Relaxed structures: ZrSSe

In a sheet of ZrSSe, every Zr atom was replaced by Ge or Mo. Each began in the structure of ZrSSe, and the atoms and the in-plane lattice relaxed within its symmetry.

A sheet of ZrSSe, relaxed in PBE (VASP):
3
Lattice="3.7406 0 0 -1.8703 3.2395 0 0 0 16.0551" pbc="T T F"
Se 1.87 1.08 6.511
Zr 0 2.16 8.152
S 0 0 9.541

A sheet of ZrSSe, relaxed in PW91 (SIESTA):
3
Lattice="3.7522 0 0 -1.8761 3.2495 0 0 0 16.0551" pbc="T T F"
Se 1.876 1.083 6.506
Zr 0 2.166 8.152
S 0 0 9.545

A sheet of GeSSe, relaxed in PBE (VASP):
3
Lattice="3.5374 0 0 -1.7687 3.0635 0 0 0 15.8293" pbc="T T F"
Se 1.769 1.021 6.47
Ge 0 2.042 8.005
S 0 0 9.384

A sheet of MoSSe, unstable to distortion according to a learned potential, relaxed in PBEsol (GPAW):
3
Lattice="3.1536 0 0 -1.5768 2.7311 0 0 0 15.9686" pbc="T T F"
Se 1.577 0.91 6.31
Mo 0 1.821 8.104
S 0 0 9.659

A sheet of MoSSe, unstable to distortion according to a learned potential, relaxed in PW91 (SIESTA):
3
Lattice="3.2487 0 0 -1.6244 2.8135 0 0 0 15.9686" pbc="T T F"
Se 1.624 0.938 6.303
Mo 0 1.876 8.115
S 0 0 9.655

A sheet of MoSSe, held on the lattice of ZrSSe, relaxed in PBE (VASP):
3
Lattice="3.7412 0 0 -1.8706 3.24 0 0 0 16.0551" pbc="T T F"
Se 1.871 1.08 6.628
Mo 0 2.16 8.167
S 0 0 9.408
